Relaxed structures: BaLaNi2As2

In BaLaNi2As2, one As atom in 8 was replaced by Sn, Sb or Pb. All runs used one cell of 24 atoms, in which the atoms and the lattice relaxed.

BaLaNi2As2 (P-3m1), relaxed in r2SCAN+rVV10:
{"group": "P-3m1", "cell": {"a": 4.129, "c": 8.913}, "sites": [["As", "2d", "1/3", "2/3", 0.2676], ["Ba", "1a", 0, 0, 0], ["La", "1b", 0, 0, 0.5], ["Ni", "2d", "1/3", "2/3", 0.7285]]}

Sn substituting for As in BaLaNi2As2 (P-3m1), 1 in 8, relaxed in r2SCAN:
{"group": "P3m1", "cell": {"a": 8.345, "c": 9.059}, "sites": [["As", "1c", "2/3", "1/3", 0.2678], ["As", "3d", 0.1666, 0.3333, 0.2672], ["As", "3d", 0.5033, 0.0065, 0.7305], ["Ba", "1b", "1/3", "2/3", 0.0007], ["Ba", "3d", 0.3401, 0.17, 0.0049], ["La", "1b", "1/3", "2/3", 0.4976], ["La", "3d", 0.3388, 0.1694, 0.4959], ["Ni", "1a", 0, 0, 0.2751], ["Ni", "1c", "2/3", "1/3", 0.7244], ["Ni", "3d", 0.0013, 0.5006, 0.2727], ["Ni", "3d", 0.1774, 0.3548, 0.7277], ["Sn", "1a", 0, 0, 0.7376]]}

Sn substituting for As in BaLaNi2As2 (P-3m1), 1 in 8, relaxed in PBEsol:
{"group": "P3m1", "cell": {"a": 8.265, "c": 8.908}, "sites": [["As", "1c", "2/3", "1/3", 0.2674], ["As", "3d", 0.1665, 0.3329, 0.2677], ["As", "3d", 0.5033, 0.0065, 0.7299], ["Ba", "1b", "1/3", "2/3", 0.0008], ["Ba", "3d", 0.3403, 0.1702, 0.0051], ["La", "1b", "1/3", "2/3", 0.4975], ["La", "3d", 0.3394, 0.1697, 0.4954], ["Ni", "1a", 0, 0, 0.2756], ["Ni", "1c", "2/3", "1/3", 0.7252], ["Ni", "3d", 0.0012, 0.5006, 0.2719], ["Ni", "3d", 0.1772, 0.3545, 0.7288], ["Sn", "1a", 0, 0, 0.7372]]}

Sn substituting for As in BaLaNi2As2 (P-3m1), 1 in 8, relaxed in r2SCAN+rVV10:
{"group": "P3m1", "cell": {"a": 8.313, "c": 9.003}, "sites": [["As", "1c", "2/3", "1/3", 0.2675], ["As", "3d", 0.1666, 0.3332, 0.2669], ["As", "3d", 0.5032, 0.0064, 0.7307], ["Ba", "1b", "1/3", "2/3", 0.0009], ["Ba", "3d", 0.3404, 0.1702, 0.0049], ["La", "1b", "1/3", "2/3", 0.4973], ["La", "3d", 0.3389, 0.1694, 0.4958], ["Ni", "1a", 0, 0, 0.2748], ["Ni", "1c", "2/3", "1/3", 0.725], ["Ni", "3d", 0.0012, 0.5006, 0.2722], ["Ni", "3d", 0.177, 0.3541, 0.7283], ["Sn", "1a", 0, 0, 0.738]]}

Sb substituting for As in BaLaNi2As2 (P-3m1), 1 in 8, relaxed in r2SCAN:
{"group": "P3m1", "cell": {"a": 8.355, "c": 9.012}, "sites": [["As", "1c", "2/3", "1/3", 0.2686], ["As", "3d", 0.1666, 0.3332, 0.2677], ["As", "3d", 0.5018, 0.0037, 0.7307], ["Ba", "1b", "1/3", "2/3", 0.0002], ["Ba", "3d", 0.3397, 0.1698, 0.0054], ["La", "1b", "1/3", "2/3", 0.4978], ["La", "3d", 0.3381, 0.1691, 0.4953], ["Ni", "1a", 0, 0, 0.2734], ["Ni", "1c", "2/3", "1/3", 0.7251], ["Ni", "3d", 0.0008, 0.5004, 0.2727], ["Ni", "3d", 0.1749, 0.3498, 0.7269], ["Sb", "1a", 0, 0, 0.7385]]}

Sb substituting for As in BaLaNi2As2 (P-3m1), 1 in 8, relaxed in PBEsol:
{"group": "P3m1", "cell": {"a": 8.269, "c": 8.879}, "sites": [["As", "1c", "2/3", "1/3", 0.2694], ["As", "3d", 0.1666, 0.3331, 0.268], ["As", "3d", 0.5021, 0.0042, 0.73], ["Ba", "1b", "1/3", "2/3", 0.0001], ["Ba", "3d", 0.3401, 0.1701, 0.0057], ["La", "1b", "1/3", "2/3", 0.4975], ["La", "3d", 0.3378, 0.1689, 0.4953], ["Ni", "1a", 0, 0, 0.2724], ["Ni", "1c", "2/3", "1/3", 0.726], ["Ni", "3d", 0.0008, 0.5004, 0.2718], ["Ni", "3d", 0.175, 0.3501, 0.7278], ["Sb", "1a", 0, 0, 0.739]]}

Sb substituting for As in BaLaNi2As2 (P-3m1), 1 in 8, relaxed in r2SCAN+rVV10:
{"group": "P3m1", "cell": {"a": 8.319, "c": 8.965}, "sites": [["As", "1c", "2/3", "1/3", 0.2685], ["As", "3d", 0.1666, 0.3332, 0.2673], ["As", "3d", 0.5019, 0.0039, 0.731], ["Ba", "1b", "1/3", "2/3", 0.0003], ["Ba", "3d", 0.34, 0.17, 0.0054], ["La", "1b", "1/3", "2/3", 0.4976], ["La", "3d", 0.338, 0.169, 0.4954], ["Ni", "1a", 0, 0, 0.2727], ["Ni", "1c", "2/3", "1/3", 0.7257], ["Ni", "3d", 0.0008, 0.5004, 0.272], ["Ni", "3d", 0.1749, 0.3498, 0.7278], ["Sb", "1a", 0, 0, 0.7387]]}

Pb substituting for As in BaLaNi2As2 (P-3m1), 1 in 8, relaxed in r2SCAN:
{"group": "P3m1", "cell": {"a": 8.365, "c": 9.06}, "sites": [["As", "1c", "2/3", "1/3", 0.2683], ["As", "3d", 0.1665, 0.333, 0.267], ["As", "3d", 0.5042, 0.0084, 0.7302], ["Ba", "1b", "1/3", "2/3", 0.0018], ["Ba", "3d", 0.3412, 0.1706, 0.0059], ["La", "1b", "1/3", "2/3", 0.4964], ["La", "3d", 0.3394, 0.1697, 0.4951], ["Ni", "1a", 0, 0, 0.2755], ["Ni", "1c", "2/3", "1/3", 0.7239], ["Ni", "3d", 0.0013, 0.5006, 0.2729], ["Ni", "3d", 0.1819, 0.3637, 0.7268], ["Pb", "1a", 0, 0, 0.7402]]}

Pb substituting for As in BaLaNi2As2 (P-3m1), 1 in 8, relaxed in PBEsol:
{"group": "P3m1", "cell": {"a": 8.287, "c": 8.907}, "sites": [["As", "1c", "2/3", "1/3", 0.2679], ["As", "3d", 0.1663, 0.3326, 0.2675], ["As", "3d", 0.5042, 0.0084, 0.7295], ["Ba", "1b", "1/3", "2/3", 0.0018], ["Ba", "3d", 0.3416, 0.1708, 0.0063], ["La", "1b", "1/3", "2/3", 0.4962], ["La", "3d", 0.3402, 0.1701, 0.4943], ["Ni", "1a", 0, 0, 0.2759], ["Ni", "1c", "2/3", "1/3", 0.7248], ["Ni", "3d", 0.0013, 0.5006, 0.2722], ["Ni", "3d", 0.1815, 0.3629, 0.7281], ["Pb", "1a", 0, 0, 0.7393]]}

Pb substituting for As in BaLaNi2As2 (P-3m1), 1 in 8, relaxed in r2SCAN+rVV10:
{"group": "P3m1", "cell": {"a": 8.331, "c": 9.004}, "sites": [["As", "1c", "2/3", "1/3", 0.2679], ["As", "3d", 0.1664, 0.3328, 0.2667], ["As", "3d", 0.5041, 0.0083, 0.7305], ["Ba", "1b", "1/3", "2/3", 0.0019], ["Ba", "3d", 0.3416, 0.1708, 0.0059], ["La", "1b", "1/3", "2/3", 0.4961], ["La", "3d", 0.3395, 0.1697, 0.4949], ["Ni", "1a", 0, 0, 0.2752], ["Ni", "1c", "2/3", "1/3", 0.7246], ["Ni", "3d", 0.0012, 0.5006, 0.2724], ["Ni", "3d", 0.1814, 0.3628, 0.7275], ["Pb", "1a", 0, 0, 0.7405]]}
